Tetragonal Li2ZnSnS4 from first principles

Li2ZnSnS4 was modelled from Cu2ZnSnS4 (I-4) by replacing Cu by Li.

Method
VASP relaxed the cell in r2SCAN, with PBE PAW potentials (Li_sv, S, Zn, Sn_d), a 520 eV cutoff, Gaussian smearing of 0.02 eV. A copy was also relaxed with PBEsol (GPAW) and the machine-learned potential SevenNet-0.

Computing times, on virtual CPUs of a shared server
Method | k-points | One run
r2SCAN (VASP) | 7×7×7 | not given
r2SCAN (GPAW) | 7×7×7 | 4.5 min on 4 CPUs
PBEsol (GPAW) | 7×7×7 | 2.5 min on 2 CPUs
r2SCAN+rVV10 (VASP) | 7×7×7 | not given
SevenNet-0 | n/a | under 1 s on 1 CPU
One run is the wall time to compute the 8-atom cell from scratch, at fixed geometry with those k-points, plus any analysis of its bands, orbitals and charges, which differs between methods.

The formation energy's elemental references include the S8 molecule.

Structure
Tetragonal, I-4 (No. 82), with a = 5.628 Å, c = 10.745 Å
S 8g (0.246, 0.259, 0.1287)
Li 2a (0, 0, 0), 2d (1/2, 0, 1/4)
Zn 2c (0, 1/2, 1/4)
Sn 2b (0, 0, 1/2)

Li has 4 S at 2.42 to 2.44 Å; Zn has 4 S at 2.34 Å; Sn has 4 S at 2.41 Å.

Properties
Property | Method and value
Band gap (eV) | r2SCAN gives 2.73, PBEsol gives 2.15
Formation energy (eV/atom) | r2SCAN gives −1.069, PBEsol gives −0.915, SevenNet-0 gives −0.906
Volume per atom (Å³) | r2SCAN gives 21.27, PBEsol gives 21.12, SevenNet-0 gives 21.87
Bulk modulus (GPa) | SevenNet-0 gives 36
Harmonic-mean electron mass (m_e) | r2SCAN gives 0.413, PBEsol gives 0.346
Harmonic-mean hole mass (m_e) | r2SCAN gives 0.59, PBEsol gives 0.54

In r2SCAN the gap is direct; the valence edge is mainly S p; the conduction edge is mainly S p, Sn s and S s.

Stability
At 0 K, SevenNet-0 finds no imaginary vibration in a supercell of 64 atoms.